Relaxed structures: LiNbO3

Shear strain was applied to LiNbO3 between [0001] and [1-100]. The strain is the decrease of the right angle between them, in hundredths of a radian. Only the atoms relaxed in the strained cells.

LiNbO3 (R3c), +1.2% shear strain between [0001] and [1-100], relaxed in r2SCAN:
{"group": "Cc", "cell": {"a": 8.898, "b": 5.137, "c": 5.468, "beta": 122.16}, "sites": [["Li", "4a", 0.2503, 0.2495, 0.4999], ["Nb", "4a", 0.4693, 0.249, 0.1537], ["O", "4a", 0.0079, 0.0717, 0.3418], ["O", "4a", 0.2021, 0.3768, 0.8436], ["O", "4a", 0.3811, 0.0554, 0.3432]]}

LiNbO3 (R3c), +1.2% shear strain between [0001] and [1-100], relaxed in PBEsol:
{"group": "Cc", "cell": {"a": 8.893, "b": 5.135, "c": 5.45, "beta": 122.26}, "sites": [["Li", "4a", 0.2498, 0.2496, 0.4985], ["Nb", "4a", 0.4685, 0.249, 0.1514], ["O", "4a", 0.0073, 0.0713, 0.3427], ["O", "4a", 0.2028, 0.3749, 0.845], ["O", "4a", 0.3823, 0.0544, 0.3445]]}

LiNbO3 (R3c), +2.4% shear strain between [0001] and [1-100], relaxed in r2SCAN:
{"group": "Cc", "cell": {"a": 8.899, "b": 5.137, "c": 5.438, "beta": 121.67}, "sites": [["Li", "4a", 0.2507, 0.2491, 0.5001], ["Nb", "4a", 0.4706, 0.2481, 0.1537], ["O", "4a", 0.0072, 0.0723, 0.3406], ["O", "4a", 0.2014, 0.3766, 0.8441], ["O", "4a", 0.3807, 0.0549, 0.3435]]}

LiNbO3 (R3c), +2.4% shear strain between [0001] and [1-100], relaxed in PBEsol:
{"group": "Cc", "cell": {"a": 8.894, "b": 5.135, "c": 5.42, "beta": 121.78}, "sites": [["Li", "4a", 0.2502, 0.2494, 0.4988], ["Nb", "4a", 0.4699, 0.2481, 0.1514], ["O", "4a", 0.0065, 0.0719, 0.3413], ["O", "4a", 0.2022, 0.3744, 0.8457], ["O", "4a", 0.3819, 0.0542, 0.345]]}

LiNbO3 (R3c), +3.6% shear strain between [0001] and [1-100], relaxed in r2SCAN:
{"group": "Cc", "cell": {"a": 8.9, "b": 5.137, "c": 5.408, "beta": 121.18}, "sites": [["Li", "4a", 0.251, 0.2489, 0.5005], ["Nb", "4a", 0.4719, 0.2472, 0.1537], ["O", "4a", 0.0066, 0.0729, 0.3394], ["O", "4a", 0.2008, 0.3763, 0.8445], ["O", "4a", 0.3804, 0.0546, 0.344]]}

LiNbO3 (R3c), +3.6% shear strain between [0001] and [1-100], relaxed in PBEsol:
{"group": "Cc", "cell": {"a": 8.895, "b": 5.135, "c": 5.39, "beta": 121.29}, "sites": [["Li", "4a", 0.2505, 0.2494, 0.4992], ["Nb", "4a", 0.4711, 0.2472, 0.1514], ["O", "4a", 0.0058, 0.0727, 0.3397], ["O", "4a", 0.2017, 0.374, 0.8462], ["O", "4a", 0.3816, 0.054, 0.3456]]}
